Relaxed structures: Ni3Si

In Ni3Si, one Ni atom in 24 was replaced by Cu, Pd or Pt. All runs used one cell of 32 atoms, in which the atoms and the lattice relaxed.

Cu substituting for Ni in Ni3Si (Pm-3m), 1 in 24, relaxed in r2SCAN:
{"group": "P4/mmm", "cell": {"a": 6.954, "c": 6.905}, "sites": [["Cu", "1a", 0, 0, 0], ["Ni", "1b", 0, 0, 0.5], ["Ni", "1c", 0.5, 0.5, 0], ["Ni", "1d", 0.5, 0.5, 0.5], ["Ni", "2e", 0, 0.5, 0.5], ["Ni", "2f", 0, 0.5, 0], ["Ni", "8s", 0, 0.2505, 0.2486], ["Ni", "8t", 0.2499, 0.5, 0.251], ["Si", "4j", 0.2549, 0.2549, 0], ["Si", "4k", 0.2491, 0.2491, 0.5]]}

Cu substituting for Ni in Ni3Si (Pm-3m), 1 in 24, relaxed in PBEsol:
{"group": "P4/mmm", "cell": {"a": 6.946, "c": 6.898}, "sites": [["Cu", "1a", 0, 0, 0], ["Ni", "1b", 0, 0, 0.5], ["Ni", "1c", 0.5, 0.5, 0], ["Ni", "1d", 0.5, 0.5, 0.5], ["Ni", "2e", 0, 0.5, 0.5], ["Ni", "2f", 0, 0.5, 0], ["Ni", "8s", 0, 0.2504, 0.2486], ["Ni", "8t", 0.2499, 0.5, 0.251], ["Si", "4j", 0.2548, 0.2548, 0], ["Si", "4k", 0.2492, 0.2492, 0.5]]}

Pd substituting for Ni in Ni3Si (Pm-3m), 1 in 24, relaxed in r2SCAN:
{"group": "P4/mmm", "cell": {"a": 6.964, "c": 6.971}, "sites": [["Ni", "1b", 0, 0, 0.5], ["Ni", "1c", 0.5, 0.5, 0], ["Ni", "1d", 0.5, 0.5, 0.5], ["Ni", "2e", 0, 0.5, 0.5], ["Ni", "2f", 0, 0.5, 0], ["Ni", "8s", 0, 0.254, 0.2567], ["Ni", "8t", 0.2507, 0.5, 0.2503], ["Pd", "1a", 0, 0, 0], ["Si", "4j", 0.2559, 0.2559, 0], ["Si", "4k", 0.2504, 0.2504, 0.5]]}

Pd substituting for Ni in Ni3Si (Pm-3m), 1 in 24, relaxed in PBEsol:
{"group": "P4/mmm", "cell": {"a": 6.955, "c": 6.962}, "sites": [["Ni", "1b", 0, 0, 0.5], ["Ni", "1c", 0.5, 0.5, 0], ["Ni", "1d", 0.5, 0.5, 0.5], ["Ni", "2e", 0, 0.5, 0.5], ["Ni", "2f", 0, 0.5, 0], ["Ni", "8s", 0, 0.2539, 0.2564], ["Ni", "8t", 0.2507, 0.5, 0.2503], ["Pd", "1a", 0, 0, 0], ["Si", "4j", 0.2555, 0.2555, 0], ["Si", "4k", 0.2504, 0.2504, 0.5]]}

Pt substituting for Ni in Ni3Si (Pm-3m), 1 in 24, relaxed in r2SCAN:
{"group": "P4/mmm", "cell": {"a": 6.964, "c": 6.988}, "sites": [["Ni", "1b", 0, 0, 0.5], ["Ni", "1c", 0.5, 0.5, 0], ["Ni", "1d", 0.5, 0.5, 0.5], ["Ni", "2e", 0, 0.5, 0.5], ["Ni", "2f", 0, 0.5, 0], ["Ni", "8s", 0, 0.2543, 0.258], ["Ni", "8t", 0.2508, 0.5, 0.25], ["Pt", "1a", 0, 0, 0], ["Si", "4j", 0.2562, 0.2562, 0], ["Si", "4k", 0.251, 0.251, 0.5]]}

Pt substituting for Ni in Ni3Si (Pm-3m), 1 in 24, relaxed in PBEsol:
{"group": "P4/mmm", "cell": {"a": 6.957, "c": 6.978}, "sites": [["Ni", "1b", 0, 0, 0.5], ["Ni", "1c", 0.5, 0.5, 0], ["Ni", "1d", 0.5, 0.5, 0.5], ["Ni", "2e", 0, 0.5, 0.5], ["Ni", "2f", 0, 0.5, 0], ["Ni", "8s", 0, 0.2542, 0.2576], ["Ni", "8t", 0.2507, 0.5, 0.2501], ["Pt", "1a", 0, 0, 0], ["Si", "4j", 0.2561, 0.2561, 0], ["Si", "4k", 0.2509, 0.2509, 0.5]]}
